Relaxed structures: Hf3Si3N8

Biaxial strain was applied to Hf3Si3N8 in the (0001) plane. Positive strain is tensile. Indices refer to the conventional cell of the ordered crystal (R3). The atoms and the rest of the lattice relaxed, so that the only stress is the imposed one.

Hf3Si3N8 (R3), relaxed in PBEsol (Quantum ESPRESSO):
{"group": "R3", "cell": {"a": 9.153, "c": 6.682}, "sites": [["Hf", "9b", 0.2118, 0.427, 0.1052], ["N", "3a", 0, 0, 0.5165], ["N", "3a", 0, 0, 0.9254], ["N", "9b", 0.0088, 0.4643, 0.0571], ["N", "9b", 0.1121, 0.7541, 0.7995], ["Si", "9b", 0.1727, 0.724, 0.5576]]}

Hf3Si3N8 (R3), relaxed in MS2 (VASP):
{"group": "R3", "cell": {"a": 9.14, "c": 6.659}, "sites": [["Hf", "9b", 0.2088, 0.4273, 0.1046], ["N", "3a", 0, 0, 0.5123], ["N", "3a", 0, 0, 0.9244], ["N", "9b", 0.0057, 0.4616, 0.0582], ["N", "9b", 0.1122, 0.7534, 0.8001], ["Si", "9b", 0.1715, 0.7227, 0.5582]]}

Hf3Si3N8 (R3), +1.5% biaxial strain in the (0001) plane, relaxed in PBEsol (Quantum ESPRESSO):
{"group": "R3", "cell": {"a": 9.291, "c": 6.636}, "sites": [["Hf", "9b", 0.2066, 0.4278, 0.1037], ["N", "3a", 0, 0, 0.502], ["N", "3a", 0, 0, 0.9241], ["N", "9b", 0.0044, 0.4609, 0.0595], ["N", "9b", 0.1109, 0.7526, 0.802], ["Si", "9b", 0.1711, 0.7221, 0.5594]]}

Hf3Si3N8 (R3), +1.5% biaxial strain in the (0001) plane, relaxed in MS2 (VASP):
{"group": "R3", "cell": {"a": 9.278, "c": 6.61}, "sites": [["Hf", "9b", 0.2027, 0.4281, 0.1027], ["N", "3a", 0, 0, 0.4967], ["N", "3a", 0, 0, 0.9234], ["N", "9b", 0.0005, 0.4578, 0.0606], ["N", "9b", 0.1112, 0.7521, 0.803], ["Si", "9b", 0.1698, 0.7205, 0.5602]]}

Hf3Si3N8 (R3), +3% biaxial strain in the (0001) plane, relaxed in PBEsol (Quantum ESPRESSO):
{"group": "R3", "cell": {"a": 9.428, "c": 6.585}, "sites": [["Hf", "9b", 0.2001, 0.429, 0.1015], ["N", "3a", 0, 0, 0.4869], ["N", "3a", 0, 0, 0.9234], ["N", "9b", 0.1108, 0.7525, 0.8052], ["N", "9b", 0.1251, 0.3342, 0.3948], ["Si", "9b", 0.1694, 0.7197, 0.5617]]}

Hf3Si3N8 (R3), +3% biaxial strain in the (0001) plane, relaxed in MS2 (VASP):
{"group": "R3", "cell": {"a": 9.415, "c": 6.552}, "sites": [["Hf", "9b", 0.1962, 0.4297, 0.1003], ["N", "3a", 0, 0, 0.4813], ["N", "3a", 0, 0, 0.9237], ["N", "9b", 0.1116, 0.753, 0.8064], ["N", "9b", 0.1264, 0.3378, 0.3956], ["Si", "9b", 0.1683, 0.7182, 0.5627]]}

Hf3Si3N8 (R3), +4.5% biaxial strain in the (0001) plane, relaxed in PBEsol (Quantum ESPRESSO):
{"group": "R3", "cell": {"a": 9.565, "c": 6.521}, "sites": [["Hf", "9b", 0.1934, 0.4314, 0.0987], ["N", "3a", 0, 0, 0.4728], ["N", "3a", 0, 0, 0.9246], ["N", "9b", 0.1123, 0.7553, 0.8088], ["N", "9b", 0.1285, 0.3392, 0.3956], ["Si", "9b", 0.1678, 0.7172, 0.5644]]}

Hf3Si3N8 (R3), +4.5% biaxial strain in the (0001) plane, relaxed in MS2 (VASP):
{"group": "R3", "cell": {"a": 9.552, "c": 6.48}, "sites": [["Hf", "9b", 0.19, 0.4327, 0.0973], ["N", "3a", 0, 0, 0.4699], ["N", "3a", 0, 0, 0.9256], ["N", "9b", 0.1139, 0.7573, 0.81], ["N", "9b", 0.1305, 0.3421, 0.3954], ["Si", "9b", 0.1668, 0.7157, 0.5655]]}

Hf3Si3N8 (R3), +4.5% biaxial strain in the (0001) plane, other dimensions held, relaxed in PBEsol (Quantum ESPRESSO):
{"group": "R3", "cell": {"a": 9.565, "c": 6.682}, "sites": [["Hf", "9b", 0.1938, 0.4301, 0.1007], ["N", "3a", 0, 0, 0.471], ["N", "3a", 0, 0, 0.9199], ["N", "9b", 0.1118, 0.7516, 0.8087], ["N", "9b", 0.1281, 0.3399, 0.3963], ["Si", "9b", 0.1671, 0.7174, 0.5639]]}

Hf3Si3N8 (R3), +4.5% biaxial strain in the (0001) plane, other dimensions held, relaxed in MS2 (VASP):
{"group": "R3", "cell": {"a": 9.552, "c": 6.659}, "sites": [["Hf", "9b", 0.1908, 0.431, 0.0998], ["N", "3a", 0, 0, 0.4685], ["N", "3a", 0, 0, 0.9206], ["N", "9b", 0.1129, 0.7528, 0.8095], ["N", "9b", 0.1295, 0.3425, 0.3964], ["Si", "9b", 0.1662, 0.7162, 0.5646]]}
